Relaxed structures: C4H5N3O5

In C4H5N3O5, every O atom was replaced by S or Se. Each began in the structure of C4H5N3O5, and the atoms and the lattice relaxed within its symmetry.

C4H5N3Se5 (P-1), unstable to distortion according to a learned potential, relaxed in rVV10:
{"group": "P-1", "cell": {"a": 7.431, "b": 8.004, "c": 10.068, "alpha": 84.01, "beta": 70.59, "gamma": 70.58}, "sites": [["C", "2i", 0.3188, 0.8825, 0.4628], ["C", "2i", 0.3247, 0.274, 0.8774], ["C", "2i", 0.3511, 0.0905, 0.8806], ["C", "2i", 0.4523, 0.8564, 0.3216], ["H", "2i", 0.0876, 0.0873, 0.6593], ["H", "2i", 0.1547, 0.6406, 0.1835], ["H", "2i", 0.1746, 0.3681, 0.2083], ["H", "2i", 0.2312, 0.3787, 0.9541], ["H", "2i", 0.4762, 0.4205, 0.7145], ["N", "2i", 0.2598, 0.9941, 0.9898], ["N", "2i", 0.4505, 0.303, 0.7499], ["N", "2i", 0.4889, 0.0132, 0.7584], ["Se", "2i", 0.0339, 0.127, 0.1594], ["Se", "2i", 0.1713, 0.5064, 0.299], ["Se", "2i", 0.2107, 0.126, 0.5151], ["Se", "2i", 0.2392, 0.7819, 0.9416], ["Se", "2i", 0.2615, 0.6989, 0.5765]]}

C4H5N3Se5 (P-1), unstable to distortion according to a learned potential, relaxed in r2SCAN+D3(BJ):
{"group": "P-1", "cell": {"a": 7.272, "b": 8.319, "c": 9.778, "alpha": 83.79, "beta": 73.04, "gamma": 73.3}, "sites": [["C", "2i", 0.308, 0.2784, 0.859], ["C", "2i", 0.3235, 0.8782, 0.4636], ["C", "2i", 0.3391, 0.1038, 0.8758], ["C", "2i", 0.463, 0.8506, 0.3263], ["H", "2i", 0.0828, 0.0751, 0.6414], ["H", "2i", 0.1553, 0.4056, 0.1996], ["H", "2i", 0.1588, 0.6562, 0.2029], ["H", "2i", 0.2094, 0.3805, 0.9257], ["H", "2i", 0.4545, 0.4139, 0.6845], ["N", "2i", 0.2492, 0.0131, 0.9901], ["N", "2i", 0.4355, 0.3026, 0.7314], ["N", "2i", 0.4804, 0.0273, 0.7618], ["Se", "2i", 0.0396, 0.1287, 0.1485], ["Se", "2i", 0.164, 0.5129, 0.3065], ["Se", "2i", 0.2081, 0.1073, 0.4981], ["Se", "2i", 0.2321, 0.8046, 0.9536], ["Se", "2i", 0.2646, 0.7088, 0.5852]]}

C4H5N3Se5 (P-1), unstable to distortion according to a learned potential, relaxed in HSE06+D3(BJ):
{"group": "P-1", "cell": {"a": 7.265, "b": 8.14, "c": 9.83, "alpha": 84.42, "beta": 72.33, "gamma": 72.58}, "sites": [["C", "2i", 0.3104, 0.2776, 0.8667], ["C", "2i", 0.3231, 0.8809, 0.4623], ["C", "2i", 0.3404, 0.0998, 0.8779], ["C", "2i", 0.4624, 0.8526, 0.3232], ["H", "2i", 0.0827, 0.0814, 0.6451], ["H", "2i", 0.1536, 0.3882, 0.2073], ["H", "2i", 0.1556, 0.6468, 0.1905], ["H", "2i", 0.2137, 0.381, 0.9381], ["H", "2i", 0.4592, 0.4162, 0.6961], ["N", "2i", 0.2488, 0.0057, 0.9888], ["N", "2i", 0.4377, 0.3028, 0.7393], ["N", "2i", 0.4809, 0.0225, 0.7611], ["Se", "2i", 0.0452, 0.1199, 0.15], ["Se", "2i", 0.1694, 0.5108, 0.3008], ["Se", "2i", 0.2079, 0.1147, 0.5023], ["Se", "2i", 0.2302, 0.7976, 0.945], ["Se", "2i", 0.2664, 0.7084, 0.5802]]}
